Relaxed structures: Ba3CaRu2O9

The amount of Fe in Ba3CaRu2O9 was varied, by putting it in place of one Ru atom in cells of 45 and 30 atoms. In each cell the atoms and the lattice relaxed.

Ba3CaRu2O9 (P-3m1), relaxed in PBEsol:
{"group": "P-3m1", "cell": {"a": 5.745, "c": 7.066}, "sites": [["Ba", "1a", 0, 0, 0], ["Ba", "2d", "1/3", "2/3", 0.3383], ["Ca", "1b", 0, 0, 0.5], ["O", "3e", 0, 0.5, 0], ["O", "6i", 0.1792, 0.3584, 0.6876], ["Ru", "2d", "1/3", "2/3", 0.8469]]}

Ba3CaRu2O9 (P-3m1), relaxed in HSE06:
{"group": "P-3m1", "cell": {"a": 5.759, "c": 7.087}, "sites": [["Ba", "1a", 0, 0, 0], ["Ba", "2d", "1/3", "2/3", 0.3421], ["Ca", "1b", 0, 0, 0.5], ["O", "3e", 0, 0.5, 0], ["O", "6i", 0.1805, 0.3609, 0.6903], ["Ru", "2d", "1/3", "2/3", 0.8505]]}

Ba3CaRu2O9 (P-3m1), relaxed in HSEsol:
{"group": "P-3m1", "cell": {"a": 5.705, "c": 7.017}, "sites": [["Ba", "1a", 0, 0, 0], ["Ba", "2d", "1/3", "2/3", 0.3435], ["Ca", "1b", 0, 0, 0.5], ["O", "3e", 0, 0.5, 0], ["O", "6i", 0.1802, 0.3604, 0.6898], ["Ru", "2d", "1/3", "2/3", 0.8512]]}

Fe substituting for Ru in Ba3CaRu2O9 (P-3m1), 16.7% Fe, spin-polarized, relaxed in r2SCAN:
{"group": "R3", "cell": {"a": 10.031, "c": 21.431}, "sites": [["Ba", "3a", 0, 0, 0.224], ["Ba", "3a", 0, 0, 0.5568], ["Ba", "3a", 0, 0, 0.8933], ["Ba", "9b", 0.0001, 0.6707, 0.9999], ["Ba", "9b", 0.0008, 0.3338, 0.7757], ["Ca", "9b", 0.0015, 0.6669, 0.8329], ["Fe", "3a", 0, 0, 0.0566], ["O", "9b", 0.0001, 0.4877, 0.5624], ["O", "9b", 0.0002, 0.167, 0.6666], ["O", "9b", 0.0004, 0.4871, 0.8954], ["O", "9b", 0.0011, 0.8458, 0.7707], ["O", "9b", 0.1477, 0.1476, 0.1026], ["O", "9b", 0.1551, 0.154, 0.4378], ["O", "9b", 0.1553, 0.3339, 0.5624], ["O", "9b", 0.1632, 0, 0.001], ["O", "9b", 0.1665, 0.4996, 0.0001], ["Ru", "3a", 0, 0, 0.3872], ["Ru", "3a", 0, 0, 0.7206], ["Ru", "9b", 0.0009, 0.3338, 0.613]]}

Fe substituting for Ru in Ba3CaRu2O9 (P-3m1), 16.7% Fe, spin-polarized, relaxed in PBEsol:
{"group": "R3", "cell": {"a": 9.937, "c": 21.216}, "sites": [["Ba", "3a", 0, 0, 0.226], ["Ba", "3a", 0, 0, 0.555], ["Ba", "3a", 0, 0, 0.8882], ["Ba", "9b", 0.0002, 0.6724, 0.3335], ["Ba", "9b", 0.0018, 0.3347, 0.1103], ["Ca", "9b", 0.0015, 0.6672, 0.1661], ["Fe", "3a", 0, 0, 0.389], ["O", "9b", 0, 0.167, 0.6667], ["O", "9b", 0, 0.1669, 0.9999], ["O", "9b", 0.0002, 0.4877, 0.2285], ["O", "9b", 0.0003, 0.4879, 0.8959], ["O", "9b", 0.0007, 0.8455, 0.1039], ["O", "9b", 0.149, 0.1488, 0.4364], ["O", "9b", 0.155, 0.1544, 0.771], ["O", "9b", 0.1555, 0.3337, 0.8959], ["O", "9b", 0.1633, 0, 0.3345], ["Ru", "3a", 0, 0, 0.0523], ["Ru", "3a", 0, 0, 0.7189], ["Ru", "9b", 0.0002, 0.3331, 0.9477]]}

Fe substituting for Ru in Ba3CaRu2O9 (P-3m1), 16.7% Fe, spin-polarized, relaxed in HSE06:
{"group": "R3", "cell": {"a": 10.003, "c": 21.433}, "sites": [["Ba", "3a", 0, 0, 0.2256], ["Ba", "3a", 0, 0, 0.558], ["Ba", "3a", 0, 0, 0.8948], ["Ba", "9b", 0, 0.6705, 0.9999], ["Ba", "9b", 0.0006, 0.3336, 0.7744], ["Ca", "9b", 0.001, 0.667, 0.8332], ["Fe", "3a", 0, 0, 0.0567], ["O", "9b", 0, 0.164, 0.0009], ["O", "9b", 0.0001, 0.1667, 0.3335], ["O", "9b", 0.0005, 0.4868, 0.8958], ["O", "9b", 0.0016, 0.8464, 0.7701], ["O", "9b", 0.1469, 0.1469, 0.1023], ["O", "9b", 0.1539, 0.3334, 0.8962], ["O", "9b", 0.1545, 0.3337, 0.5629], ["O", "9b", 0.1547, 0.1534, 0.4373], ["O", "9b", 0.1666, 0.4998, 0.3332], ["Ru", "3a", 0, 0, 0.3877], ["Ru", "3a", 0, 0, 0.7209], ["Ru", "9b", 0.0006, 0.3336, 0.6125]]}

Fe substituting for Ru in Ba3CaRu2O9 (P-3m1), 25% Fe, spin-polarized, relaxed in r2SCAN:
30
Lattice="5.779 0 0 -2.8895 5.0048 0 0 0 14.2666" pbc="T T T"
Ba 0 0 0.016
O 2.89 0.003 0.018
O 1.447 2.501 0.018
O 4.332 2.501 0.018
Ru 2.89 1.668 1.178
O 1.547 0.893 2.266
O 4.232 0.893 2.266
O 2.89 3.218 2.266
Ba 0 3.337 2.373
Ca 0 0 3.611
Ba 2.89 1.668 4.827
O 0 1.852 4.935
O -1.285 4.079 4.935
O 1.285 4.079 4.935
Fe 0 3.337 5.924
Ba 0 0 7.123
O -1.413 2.52 7.094
O 1.413 2.52 7.094
O 0 4.969 7.094
Ru 2.89 1.668 8.246
O 1.553 0.896 9.335
O 4.226 0.896 9.335
O 2.89 3.212 9.335
Ba 0 3.337 9.391
Ca 0 0 10.688
Ba 2.89 1.668 11.914
O 0 1.789 12.039
O -1.341 4.11 12.039
O 1.341 4.11 12.039
Ru 0 3.337 13.117

Fe substituting for Ru in Ba3CaRu2O9 (P-3m1), 25% Fe, spin-polarized, relaxed in PBEsol:
30
Lattice="5.7256 0 0 -2.8628 4.9585 0 0 0 14.1298" pbc="T T T"
Ba 0 0 0.019
O 2.863 0.003 0.014
O 1.434 2.478 0.014
O 4.292 2.478 0.014
Ru 2.863 1.653 1.136
O 1.53 0.883 2.239
O 4.196 0.883 2.239
O 2.863 3.192 2.239
Ba 0 3.306 2.397
Ca 0 0 3.582
Ba 2.863 1.653 4.762
O 0 1.826 4.883
O -1.282 4.046 4.883
O 1.281 4.046 4.883
Fe 0 3.306 5.887
Ba 0 0 7.045
O -1.409 2.492 7.031
O 1.409 2.492 7.031
O 0 4.932 7.031
Ru 2.863 1.653 8.146
O 1.536 0.887 9.247
O 4.19 0.887 9.247
O 2.863 3.185 9.247
Ba 0 3.306 9.315
Ca 0 0 10.591
Ba 2.863 1.653 11.774
O 0 1.769 11.923
O -1.331 4.074 11.923
O 1.331 4.074 11.923
Ru 0 3.306 13.021

Fe substituting for Ru in Ba3CaRu2O9 (P-3m1), 25% Fe, spin-polarized, relaxed in HSE06:
30
Lattice="5.7642 0 0 -2.8821 4.992 0 0 0 14.2675" pbc="T T T"
Ba 0 0 0.014
O 2.882 0.005 0.019
O 1.445 2.494 0.019
O 4.319 2.494 0.019
Ru 2.882 1.664 1.185
O 1.549 0.894 2.256
O 4.215 0.894 2.256
O 2.882 3.203 2.256
Ba 0 3.328 2.342
Ca 0 0 3.597
Ba 2.882 1.664 4.855
O 0 1.853 4.938
O -1.277 4.065 4.938
O 1.277 4.065 4.938
Fe 0 3.328 5.922
Ba 0 0 7.128
O -1.413 2.512 7.095
O 1.413 2.512 7.095
O 0 4.96 7.095
Ru 2.882 1.664 8.258
O 1.552 0.896 9.328
O 4.212 0.896 9.328
O 2.882 3.199 9.328
Ba 0 3.328 9.361
Ca 0 0 10.69
Ba 2.882 1.664 11.942
O 0 1.789 12.055
O -1.333 4.097 12.055
O 1.333 4.097 12.055
Ru 0 3.328 13.11

Fe substituting for Ru in Ba3CaRu2O9 (P-3m1), 25% Fe, spin-polarized, relaxed in HSEsol:
30
Lattice="5.7067 0 0 -2.8533 4.9421 0 0 0 14.1038" pbc="T T T"
Ba 0 0 0.015
O 2.853 0.004 0.019
O 1.43 2.469 0.019
O 4.276 2.469 0.019
Ru 2.853 1.647 1.165
O 1.53 0.884 2.236
O 4.176 0.884 2.236
O 2.853 3.175 2.236
Ba 0 3.295 2.341
Ca 0 0 3.567
Ba 2.853 1.647 4.776
O 0 1.834 4.881
O -1.265 4.025 4.881
O 1.265 4.025 4.881
Fe 0 3.295 5.862
Ba 0 0 7.045
O -1.395 2.489 7.01
O 1.395 2.489 7.01
O 0 4.906 7.01
Ru 2.853 1.647 8.152
O 1.535 0.886 9.222
O 4.172 0.886 9.222
O 2.853 3.17 9.222
Ba 0 3.295 9.279
Ca 0 0 10.566
Ba 2.853 1.647 11.779
O 0 1.768 11.911
O -1.322 4.058 11.911
O 1.322 4.058 11.911
Ru 0 3.295 12.967
